Crystal record: Pb2GeSiO8 (P3)

This crystal was modelled from Sn2GeSiO8 (P3; itself made from SiO2 by substitution) by replacing Sn by Pb.

The geometry is from PBEsol (VASP, 520 eV cutoff) under symmetry constraints. Single-point runs followed with the hybrid HSE06@PBE (GPAW). Values from the machine-learned potential SevenNet-l3i5 follow a separate relaxation.

Computing times, on virtual CPUs of a shared server
Method | k-points | One run
PBEsol (VASP) | 6×6×3 | not given
mBJ (VASP) | 6×6×3 | not given
HSE06@PBE (GPAW) | 3×3×2 | 2.4 min on 4 CPUs
SevenNet-l3i5 | n/a | under 1 s on 1 CPU
One run is the wall time to compute the 12-atom cell from scratch, at fixed geometry with those k-points, plus any analysis of its bands, orbitals and charges, which differs between methods.

A machine-learned potential finds that this structure, once disturbed, distorts and gains at least 48 meV per atom. Spin-orbit coupling is left out of the properties listed below, though the crystal holds Pb.

The crystal is trigonal (P3). Its primitive cell in extended XYZ format, in Å:
12
Lattice="5.4138 0 0 -2.7069 4.6885 0 0 0 9.7708" pbc="T T T"
O 1.96 0.218 0.053
O 1.064 4.594 4.876
O -1.803 3.313 4.876
O 4.245 1.588 0.053
O 0.74 1.471 4.876
O 0 0 7.237
O 2.707 1.563 2.248
O 1.916 2.882 0.053
Si 2.707 1.563 0.64
Ge 0 0 5.519
Pb 0 0 9.263
Pb 2.707 1.563 4.274

Si has 4 O at 1.61 to 1.65 Å; Ge has 4 O at 1.72 to 1.77 Å; Pb has 4 O at 2.03 to 2.06 Å.

At 0 K, SevenNet-l3i5 finds it unstable, with imaginary vibration at the zone centre (down to 90i cm⁻¹).

Property | Method and value
Band gap (eV) | PBEsol gives 1.31, HSE06@PBE gives 2.96
Formation energy (eV/atom) | PBEsol gives −1.366, SevenNet-l3i5 gives −1.305
Volume per atom (Å³) | PBEsol gives 20.67, SevenNet-l3i5 gives 22.10
Harmonic-mean electron mass (m_e) | PBEsol gives 0.516

In PBEsol the gap is nearly direct; the valence edge is mainly O p; the conduction edge is mainly O p and Pb s.